Relaxed structures: CaZn4Ge3

One point defect at a time was put into CaZn4Ge3: Ca vacancy; Ge vacancy (8-fold site); O interstitial. The perfect cell has 32 atoms. Its lattice was held, and the atoms relaxed.

CaZn4Ge3 (P4/mmm), relaxed in r2SCAN+D3(BJ):
{"group": "P4/mmm", "cell": {"a": 4.279, "c": 7.964}, "sites": [["Ca", "1a", 0, 0, 0], ["Ge", "1b", 0, 0, 0.5], ["Ge", "2h", 0.5, 0.5, 0.1538], ["Zn", "4i", 0, 0.5, 0.3204]]}

A neutral Ca vacancy in CaZn4Ge3 (P4/mmm), 32-atom cell, relaxed in r2SCAN:
{"group": "I4/mmm", "cell": {"a": 8.621, "c": 16.026}, "sites": [["Ca", "2b", 0, 0, 0.5], ["Ca", "4c", 0, 0.5, 0], ["Ge", "4d", 0, 0.5, 0.25], ["Ge", "4e", 0, 0, 0.2499], ["Ge", "16m", 0.2496, 0.2496, 0.4239], ["Zn", "16n", 0, 0.2431, 0.1566], ["Zn", "16n", 0, 0.2493, 0.3398]]}

A neutral Ca vacancy in CaZn4Ge3 (P4/mmm), 32-atom cell, relaxed in PBEsol:
{"group": "I4/mmm", "cell": {"a": 8.657, "c": 15.679}, "sites": [["Ca", "2b", 0, 0, 0.5], ["Ca", "4c", 0, 0.5, 0], ["Ge", "4d", 0, 0.5, 0.25], ["Ge", "4e", 0, 0, 0.25], ["Ge", "16m", 0.2498, 0.2498, 0.4226], ["Zn", "16n", 0, 0.244, 0.1577], ["Zn", "16n", 0, 0.2487, 0.3396]]}

A neutral Ca vacancy in CaZn4Ge3 (P4/mmm), 32-atom cell, relaxed in r2SCAN+D3(BJ):
{"group": "I4/mmm", "cell": {"a": 8.558, "c": 15.928}, "sites": [["Ca", "2b", 0, 0, 0.5], ["Ca", "4c", 0, 0.5, 0], ["Ge", "4d", 0, 0.5, 0.25], ["Ge", "4e", 0, 0, 0.2502], ["Ge", "16m", 0.2499, 0.2499, 0.424], ["Zn", "16n", 0, 0.2433, 0.1569], ["Zn", "16n", 0, 0.2494, 0.34]]}

A neutral Ge vacancy (8-fold site) in CaZn4Ge3 (P4/mmm), 32-atom cell, relaxed in r2SCAN:
{"group": "I4/mmm", "cell": {"a": 8.621, "c": 16.026}, "sites": [["Ca", "4d", 0, 0.5, 0.25], ["Ca", "4e", 0, 0, 0.2517], ["Ge", "2b", 0, 0, 0.5], ["Ge", "4c", 0, 0.5, 0], ["Ge", "16m", 0.2477, 0.2477, 0.1723], ["Zn", "16n", 0, 0.2244, 0.0796], ["Zn", "16n", 0, 0.2549, 0.4097]]}

A neutral Ge vacancy (8-fold site) in CaZn4Ge3 (P4/mmm), 32-atom cell, relaxed in PBEsol:
{"group": "I4/mmm", "cell": {"a": 8.657, "c": 15.679}, "sites": [["Ca", "4d", 0, 0.5, 0.25], ["Ca", "4e", 0, 0, 0.254], ["Ge", "2b", 0, 0, 0.5], ["Ge", "4c", 0, 0.5, 0], ["Ge", "16m", 0.2474, 0.2474, 0.1712], ["Zn", "16n", 0, 0.2228, 0.0801], ["Zn", "16n", 0, 0.2551, 0.4102]]}

A neutral Ge vacancy (8-fold site) in CaZn4Ge3 (P4/mmm), 32-atom cell, relaxed in r2SCAN+D3(BJ):
{"group": "I4/mmm", "cell": {"a": 8.558, "c": 15.928}, "sites": [["Ca", "4d", 0, 0.5, 0.25], ["Ca", "4e", 0, 0, 0.2518], ["Ge", "2b", 0, 0, 0.5], ["Ge", "4c", 0, 0.5, 0], ["Ge", "16m", 0.2475, 0.2475, 0.1724], ["Zn", "16n", 0, 0.2239, 0.0796], ["Zn", "16n", 0, 0.2548, 0.4096]]}

A neutral O interstitial in CaZn4Ge3 (P4/mmm), 32-atom cell, relaxed in r2SCAN:
{"group": "I4/mmm", "cell": {"a": 8.621, "c": 16.026}, "sites": [["Ca", "8f", 0.25, 0.25, 0.25], ["Ge", "4e", 0, 0, 0.1817], ["Ge", "4e", 0, 0, 0.3311], ["Ge", "8g", 0, 0.5, 0.1725], ["Ge", "8h", 0.2449, 0.2449, 0.5], ["O", "2a", 0, 0, 0], ["Zn", "16n", 0, 0.2326, 0.0849], ["Zn", "16n", 0, 0.2516, 0.4114]]}

A neutral O interstitial in CaZn4Ge3 (P4/mmm), 32-atom cell, relaxed in PBEsol:
{"group": "I4/mmm", "cell": {"a": 8.657, "c": 15.679}, "sites": [["Ca", "8f", 0.25, 0.25, 0.25], ["Ge", "4e", 0, 0, 0.1644], ["Ge", "4e", 0, 0, 0.3166], ["Ge", "8g", 0, 0.5, 0.1712], ["Ge", "8h", 0.2474, 0.2474, 0], ["O", "2b", 0, 0, 0.5], ["Zn", "16n", 0, 0.2324, 0.4135], ["Zn", "16n", 0, 0.2532, 0.0872]]}

A neutral O interstitial in CaZn4Ge3 (P4/mmm), 32-atom cell, relaxed in r2SCAN+D3(BJ):
{"group": "I4/mmm", "cell": {"a": 8.558, "c": 15.928}, "sites": [["Ca", "8f", 0.25, 0.25, 0.25], ["Ge", "4e", 0, 0, 0.1692], ["Ge", "4e", 0, 0, 0.3185], ["Ge", "8g", 0, 0.5, 0.1726], ["Ge", "8h", 0.245, 0.245, 0], ["O", "2b", 0, 0, 0.5], ["Zn", "16n", 0, 0.2338, 0.4147], ["Zn", "16n", 0, 0.2514, 0.0887]]}
